Relaxed structures: Hf2ZrTiN4

Shear strain was applied to Hf2ZrTiN4 between [001] and [010]. The strain is the decrease of the right angle between them, in hundredths of a radian. Indices refer to the conventional cell of the ordered crystal (Cmmm). On the tetragonal axes of the simpler crystal in which Ti and Zr aren't told apart, [001] is of the type <100> and [010] is of the type <001>. Only the atoms relaxed in the strained cells.

Hf2ZrTiN4 (Cmmm), +1.8% shear strain between [001] and [010], relaxed in PBEsol (VASP):
{"group": "C2/m", "cell": {"a": 8.885, "b": 6.28, "c": 3.147, "beta": 91.03}, "sites": [["Hf", "4e", 0.25, 0.25, 0], ["N", "4g", 0, 0.2614, 0], ["N", "4i", 0.2443, 0.5, 0.5004], ["Ti", "2d", 0, 0.5, 0.5], ["Zr", "2c", 0, 0, 0.5]]}

Hf2ZrTiN4 (Cmmm), +3.6% shear strain between [001] and [010], relaxed in PBEsol (VASP):
{"group": "C2/m", "cell": {"a": 8.886, "b": 6.28, "c": 3.148, "beta": 92.06}, "sites": [["Hf", "4e", 0.25, 0.25, 0], ["N", "4g", 0, 0.2613, 0], ["N", "4i", 0.2443, 0.5, 0.5007], ["Ti", "2d", 0, 0.5, 0.5], ["Zr", "2c", 0, 0, 0.5]]}

Hf2ZrTiN4 (Cmmm), +5.4% shear strain between [001] and [010], relaxed in PBEsol (VASP):
{"group": "C2/m", "cell": {"a": 8.887, "b": 6.28, "c": 3.148, "beta": 93.09}, "sites": [["Hf", "4e", 0.25, 0.25, 0], ["N", "4g", 0, 0.2613, 0], ["N", "4i", 0.2443, 0.5, 0.5011], ["Ti", "2d", 0, 0.5, 0.5], ["Zr", "2c", 0, 0, 0.5]]}
